Relaxed structures: U2SbN2

Films of U2SbN2 with (11-20) faces were cut to different thicknesses. Each has the bulk's composition, and bare surfaces. Indices refer to the conventional cell of the ordered crystal (P-3m1). The in-plane lattice was held at the bulk's, and all atoms relaxed.

The (11-20) surface of U2SbN2 (P-3m1), 3.8 Å film, spin-polarized, relaxed in PBEsol:
10
Lattice="7.1389 0 0 0 6.6063 0 0 0 14.9073" pbc="T T F"
Sb 0 3.303 6.292
N 2.775 1.022 6.615
N 4.364 5.585 6.615
U 4.964 1.037 6.716
U 2.175 5.569 6.716
U 2.175 2.266 8.191
U 4.964 4.341 8.191
N 4.364 2.282 8.292
N 2.775 4.325 8.292
Sb 0 0 8.615

The (11-20) surface of U2SbN2 (P-3m1), 3.8 Å film, spin-polarized, relaxed in r2SCAN:
10
Lattice="7.341 0 0 0 6.7325 0 0 0 14.9073" pbc="T T F"
Sb 0 3.366 6.295
N 2.868 1.028 6.646
N 4.473 5.705 6.646
U 5.089 1.041 6.684
U 2.252 5.691 6.684
U 2.252 2.325 8.223
U 5.089 4.408 8.223
N 4.473 2.339 8.261
N 2.868 4.394 8.261
Sb 0 0 8.613

The (11-20) surface of U2SbN2 (P-3m1), 5.7 Å film, spin-polarized, relaxed in PBEsol:
15
Lattice="7.1389 0 0 0 6.6063 0 0 0 16.8147" pbc="T T F"
Sb 0 3.303 6.319
N 2.785 1.013 6.664
U 4.913 1.047 6.656
U 2.226 5.56 6.656
N 4.354 5.594 6.664
Sb 0 0 8.407
U 2.125 2.201 8.407
N 4.447 2.238 8.407
N 2.692 4.368 8.407
U 5.014 4.405 8.407
N 2.785 1.013 10.15
U 4.913 1.047 10.159
U 2.226 5.56 10.159
N 4.354 5.594 10.15
Sb 0 3.303 10.496

The (11-20) surface of U2SbN2 (P-3m1), 7.6 Å film, spin-polarized, relaxed in PBEsol:
20
Lattice="7.1389 0 0 0 6.6063 0 0 0 18.722" pbc="T T F"
Sb 0 3.303 6.317
N 2.794 1.011 6.653
U 4.918 1.06 6.663
U 2.221 5.546 6.663
N 4.345 5.595 6.653
Sb 0 0 8.396
U 2.156 2.215 8.362
N 4.45 2.202 8.423
N 2.689 4.404 8.423
U 4.983 4.391 8.362
N 2.689 1.101 10.299
Sb 0 3.303 10.326
N 4.45 5.505 10.299
U 4.983 1.088 10.36
U 2.156 5.518 10.36
U 2.221 2.243 12.059
N 4.345 2.292 12.069
N 2.794 4.314 12.069
U 4.918 4.363 12.059
Sb 0 0 12.405
